Computed properties of Ge4S3Te (C2/c)

Ge4S3Te was modelled from Pb4S3Te (Pmmm; itself made from PbS by substitution) by rearranging the S and Te atoms into a pattern of space group C2/c, then replacing Pb by Ge.

How was it computed?
PBEsol: plane-wave DFT (VASP), gave the structure
PET-OMat-S: machine-learned potential, relaxed for itself

Computing times, on virtual CPUs of a shared Intel Xeon server
Method | k-points | One run
PBEsol (VASP) | 5×5×5 | 3.9 min on 8 CPUs
r2SCAN (VASP) | 5×5×5 | 4.8 min on 12 CPUs
PET-OMat-S | n/a | under 1 s on 1 CPU
One run is the wall time to compute the 16-atom cell from scratch, at fixed geometry with those k-points, plus any analysis of its bands, orbitals and charges, which differs between methods.

A machine-learned potential finds that this structure, once disturbed, distorts and gains at least 13 meV per atom. The formation energy's elemental references include the S8 molecule.

Where are the atoms?
The crystal is monoclinic (C2/c). Its primitive cell in POSCAR format:
Ge4S3Te
1.0
-3.8272 5.508 0.0068
-3.8622 -5.5318 0.0068
3.8589 0.0119 8.0086
S Te Ge
6 2 8
Direct
0.3679 0.8679 0.2359
0.8772 0.3772 0.2545
0.612 0.112 0.7239
0.0094 0.0094 0.5189
0.5001 0.5001 0.5003
0.7654 0.7654 0.0308
0.127 0.627 0.7539
0.2504 0.2504 0.0008
0.3701 0.3484 0.7158
0.8457 0.8674 0.7158
0.1054 0.1152 0.2441
0.6388 0.6289 0.2441
0.272 0.7622 0.5106
0.7386 0.2484 0.5106
0.0073 0.529 0.039
0.5317 0.01 0.039

What does the calculation predict?
Formation energy (eV/atom): PBEsol gives −0.192, PET-OMat-S gives −0.165
Volume per atom (Å³): PBEsol gives 21.26, PET-OMat-S gives 23.85

What is known of its stability?
At 0 K, PET-OMat-S finds it unstable, with imaginary vibration at the zone centre (down to 106i cm⁻¹).